Tetragonal MgSc2Se4 from first principles

This crystal was modelled from MgAl2Se4 (I-42m) by replacing Al by Sc.

How was it computed?
The geometry is from r2SCAN (our DFT code, 500 eV cutoff) under symmetry constraints. Single-point runs followed with the hybrid HSE06 (our DFT code). Values from PBEsol (VASP) and the machine-learned potential MACE-MPA-0+D3(BJ) follow a separate relaxation.

Computing times, on virtual CPUs of a shared AMD EPYC server
Method | k-points | One run
r2SCAN (our DFT code) | 5×5×5 | 38 s on 1 CPU
PBEsol (VASP) | 5×5×5 | not given
r2SCAN+D3(BJ)-ATM (our DFT code) | 5×5×5 | 21 s on 1 CPU
DD-r2SCANH (VASP) | 3×3×3 | not given
HSE06 (our DFT code) | 3×3×3 | 50 s on 1 CPU
HSE06+BSE (VASP) | 5×5×5 | not given
MACE-MPA-0+D3(BJ) | n/a | under 1 s on 1 CPU
One run is the wall time to compute the 7-atom cell from scratch, at fixed geometry with those k-points, plus any analysis of its bands, orbitals and charges, which differs between methods. One run of DD-r2SCANH (VASP) leaves out the run for its permittivity. The time of a method with +BSE in its name includes its semilocal bands and screening, but not the run whose gap it borrows.

What does the calculation predict?
Band gap (eV): r2SCAN gives 2.52, HSE06 gives 3.13, PBEsol gives 2.10
Formation energy (eV/atom): r2SCAN gives −1.601, PBEsol gives −1.311, MACE-MPA-0+D3(BJ) gives −1.362
Volume per atom (Å³): r2SCAN gives 29.52, PBEsol gives 28.33, MACE-MPA-0+D3(BJ) gives 27.79
Mean static permittivity: r2SCAN gives 7.8, PBEsol gives 8.7
Bulk modulus (GPa): PBEsol gives 23, MACE-MPA-0+D3(BJ) gives 32
Harmonic-mean electron mass (m_e): r2SCAN gives 1.441, PBEsol gives 1.195

In r2SCAN the gap is nearly direct; the valence edge is mainly Se p; the conduction edge is mainly Sc d. GAM in the program VASP disagrees on the harmonic-mean electron mass, giving 2.323 m_e. Excitons were added by the Bethe-Salpeter equation (HSE06+BSE, in VASP), on r2SCAN bands moved rigidly to the gap of HSE06. In tests, such excitons' binding energies lay 10 to 90% above those of published calculations. The ions are held still. In a polar crystal their screening weakens the real binding, at times severalfold if it is well under 1 eV. In HSE06+BSE, the lowest direct exciton's binding energy is 0.59 eV. The binding energy counts from the smallest direct gap, and that exciton is dark or weak.

What has been measured?
A sample of this composition has been made, with a cell that fits Fd-3m (quoted by Glaser et al., 2024).

What is known of its stability?
At 0 K, r2SCAN finds no imaginary vibration at the zone centre.

Where are the atoms?
Tetragonal, I-42m (No. 121), with a = 5.907 Å, c = 11.842 Å
Mg 2a (0, 0, 0)
Sc 4d (0, 1/2, 1/4)
Se 8i (0.255, 0.255, 0.1233)

Mg has 4 Se at 2.58 Å; Sc has 4 Se at 2.57 Å.